Relaxed structures: In3Ga3Sb2P4

Biaxial strain was applied to In3Ga3Sb2P4 in the (001) plane. Positive strain is tensile. Indices refer to the conventional cell of the ordered crystal (Cm). The atoms and the rest of the lattice relaxed, so that the only stress is the imposed one.

In3Ga3Sb2P4 (Cm), -1.6% biaxial strain in the (001) plane, relaxed in r2SCAN:
{"group": "Cm", "cell": {"a": 15.342, "b": 4.086, "c": 9.945, "beta": 105.42}, "sites": [["Ga", "2a", 0.0354, 0.5, 0.1081], ["Ga", "2a", 0.3923, 0.5, 0.7741], ["Ga", "2a", 0.4395, 0.5, 0.3782], ["In", "2a", 0.1075, 0.5, 0.7507], ["In", "2a", 0.2387, 0, 0.452], ["In", "2a", 0.2851, 0, 0.0409], ["P", "2a", 0.2733, 0.5, 0.8877], ["P", "2a", 0.3384, 0.5, 0.5235], ["P", "2a", 0.4279, 0, 0.2422], ["P", "2a", 0.4748, 0, 0.8597], ["Sb", "2a", 0.0935, 0, 0.5645], ["Sb", "2a", 0.1436, 0, 0.1683]]}

In3Ga3Sb2P4 (Cm), -1.6% biaxial strain in the (001) plane, relaxed in PBEsol:
{"group": "Cm", "cell": {"a": 15.264, "b": 4.069, "c": 9.908, "beta": 105.43}, "sites": [["Ga", "2a", 0.0353, 0.5, 0.1088], ["Ga", "2a", 0.3927, 0.5, 0.7736], ["Ga", "2a", 0.4394, 0.5, 0.3774], ["In", "2a", 0.1072, 0.5, 0.7514], ["In", "2a", 0.239, 0, 0.4522], ["In", "2a", 0.2852, 0, 0.0401], ["P", "2a", 0.2732, 0.5, 0.887], ["P", "2a", 0.3386, 0.5, 0.5234], ["P", "2a", 0.4274, 0, 0.2424], ["P", "2a", 0.4746, 0, 0.8604], ["Sb", "2a", 0.0935, 0, 0.5647], ["Sb", "2a", 0.1439, 0, 0.1685]]}

In3Ga3Sb2P4 (Cm), -0.8% biaxial strain in the (001) plane, relaxed in r2SCAN:
{"group": "Cm", "cell": {"a": 15.466, "b": 4.119, "c": 9.889, "beta": 105.52}, "sites": [["Ga", "2a", 0.0356, 0.5, 0.1083], ["Ga", "2a", 0.392, 0.5, 0.7743], ["Ga", "2a", 0.4398, 0.5, 0.3789], ["In", "2a", 0.1077, 0.5, 0.7512], ["In", "2a", 0.2387, 0, 0.4519], ["In", "2a", 0.2855, 0, 0.0414], ["P", "2a", 0.2734, 0.5, 0.8884], ["P", "2a", 0.3376, 0.5, 0.5223], ["P", "2a", 0.4284, 0, 0.2428], ["P", "2a", 0.4743, 0, 0.8586], ["Sb", "2a", 0.094, 0, 0.5652], ["Sb", "2a", 0.143, 0, 0.1667]]}

In3Ga3Sb2P4 (Cm), -0.8% biaxial strain in the (001) plane, relaxed in PBEsol:
{"group": "Cm", "cell": {"a": 15.388, "b": 4.102, "c": 9.848, "beta": 105.53}, "sites": [["Ga", "2a", 0.0355, 0.5, 0.109], ["Ga", "2a", 0.3924, 0.5, 0.7739], ["Ga", "2a", 0.4397, 0.5, 0.3782], ["In", "2a", 0.1074, 0.5, 0.752], ["In", "2a", 0.239, 0, 0.452], ["In", "2a", 0.2856, 0, 0.0407], ["P", "2a", 0.2732, 0.5, 0.8877], ["P", "2a", 0.3377, 0.5, 0.5222], ["P", "2a", 0.428, 0, 0.2431], ["P", "2a", 0.4741, 0, 0.8592], ["Sb", "2a", 0.0941, 0, 0.5653], ["Sb", "2a", 0.1433, 0, 0.1667]]}

In3Ga3Sb2P4 (Cm), +0.8% biaxial strain in the (001) plane, relaxed in r2SCAN:
{"group": "Cm", "cell": {"a": 15.716, "b": 4.185, "c": 9.777, "beta": 105.73}, "sites": [["Ga", "2a", 0.036, 0.5, 0.1086], ["Ga", "2a", 0.3914, 0.5, 0.7748], ["Ga", "2a", 0.4404, 0.5, 0.3804], ["In", "2a", 0.108, 0.5, 0.7523], ["In", "2a", 0.2387, 0, 0.4516], ["In", "2a", 0.2862, 0, 0.0424], ["P", "2a", 0.2735, 0.5, 0.8897], ["P", "2a", 0.336, 0.5, 0.52], ["P", "2a", 0.4294, 0, 0.244], ["P", "2a", 0.4735, 0, 0.8564], ["Sb", "2a", 0.095, 0, 0.5666], ["Sb", "2a", 0.1418, 0, 0.1633]]}

In3Ga3Sb2P4 (Cm), +0.8% biaxial strain in the (001) plane, relaxed in PBEsol:
{"group": "Cm", "cell": {"a": 15.636, "b": 4.168, "c": 9.73, "beta": 105.75}, "sites": [["Ga", "2a", 0.0359, 0.5, 0.1093], ["Ga", "2a", 0.3917, 0.5, 0.7744], ["Ga", "2a", 0.4405, 0.5, 0.38], ["In", "2a", 0.1077, 0.5, 0.7533], ["In", "2a", 0.239, 0, 0.4513], ["In", "2a", 0.2864, 0, 0.042], ["P", "2a", 0.2734, 0.5, 0.8892], ["P", "2a", 0.336, 0.5, 0.5196], ["P", "2a", 0.4292, 0, 0.2446], ["P", "2a", 0.4732, 0, 0.8568], ["Sb", "2a", 0.0952, 0, 0.5668], ["Sb", "2a", 0.1419, 0, 0.1629]]}

In3Ga3Sb2P4 (Cm), +1.6% biaxial strain in the (001) plane, relaxed in r2SCAN:
{"group": "Cm", "cell": {"a": 15.841, "b": 4.218, "c": 9.721, "beta": 105.84}, "sites": [["Ga", "2a", 0.0362, 0.5, 0.1087], ["Ga", "2a", 0.391, 0.5, 0.775], ["Ga", "2a", 0.4408, 0.5, 0.3813], ["In", "2a", 0.1081, 0.5, 0.7528], ["In", "2a", 0.2388, 0, 0.4513], ["In", "2a", 0.2866, 0, 0.0429], ["P", "2a", 0.2736, 0.5, 0.8904], ["P", "2a", 0.3353, 0.5, 0.5188], ["P", "2a", 0.43, 0, 0.2447], ["P", "2a", 0.473, 0, 0.8553], ["Sb", "2a", 0.0954, 0, 0.5673], ["Sb", "2a", 0.1412, 0, 0.1615]]}

In3Ga3Sb2P4 (Cm), +1.6% biaxial strain in the (001) plane, relaxed in PBEsol:
{"group": "Cm", "cell": {"a": 15.76, "b": 4.201, "c": 9.671, "beta": 105.86}, "sites": [["Ga", "2a", 0.036, 0.5, 0.1094], ["Ga", "2a", 0.3914, 0.5, 0.7747], ["Ga", "2a", 0.4408, 0.5, 0.3808], ["In", "2a", 0.1079, 0.5, 0.7539], ["In", "2a", 0.2391, 0, 0.451], ["In", "2a", 0.2868, 0, 0.0426], ["P", "2a", 0.2734, 0.5, 0.8899], ["P", "2a", 0.3352, 0.5, 0.5183], ["P", "2a", 0.4298, 0, 0.2454], ["P", "2a", 0.4727, 0, 0.8555], ["Sb", "2a", 0.0958, 0, 0.5675], ["Sb", "2a", 0.1412, 0, 0.1609]]}

In3Ga3Sb2P4 (Cm), +1.6% biaxial strain in the (001) plane, other dimensions held, relaxed in r2SCAN:
{"group": "Cm", "cell": {"a": 15.841, "b": 4.218, "c": 9.845, "beta": 105.86}, "sites": [["Ga", "2a", 0.0362, 0.5, 0.1083], ["Ga", "2a", 0.3911, 0.5, 0.7751], ["Ga", "2a", 0.4404, 0.5, 0.3808], ["In", "2a", 0.108, 0.5, 0.7516], ["In", "2a", 0.2386, 0, 0.4515], ["In", "2a", 0.2862, 0, 0.0425], ["P", "2a", 0.2735, 0.5, 0.8902], ["P", "2a", 0.3358, 0.5, 0.5199], ["P", "2a", 0.4296, 0, 0.2437], ["P", "2a", 0.4737, 0, 0.8562], ["Sb", "2a", 0.0951, 0, 0.5669], ["Sb", "2a", 0.1418, 0, 0.1632]]}

In3Ga3Sb2P4 (Cm), +1.6% biaxial strain in the (001) plane, other dimensions held, relaxed in PBEsol:
{"group": "Cm", "cell": {"a": 15.76, "b": 4.201, "c": 9.801, "beta": 105.88}, "sites": [["Ga", "2a", 0.036, 0.5, 0.1089], ["Ga", "2a", 0.3914, 0.5, 0.7747], ["Ga", "2a", 0.4404, 0.5, 0.3802], ["In", "2a", 0.1079, 0.5, 0.7528], ["In", "2a", 0.2389, 0, 0.4513], ["In", "2a", 0.2864, 0, 0.0421], ["P", "2a", 0.2734, 0.5, 0.8898], ["P", "2a", 0.3357, 0.5, 0.5195], ["P", "2a", 0.4294, 0, 0.2442], ["P", "2a", 0.4734, 0, 0.8565], ["Sb", "2a", 0.0953, 0, 0.5671], ["Sb", "2a", 0.1419, 0, 0.1629]]}
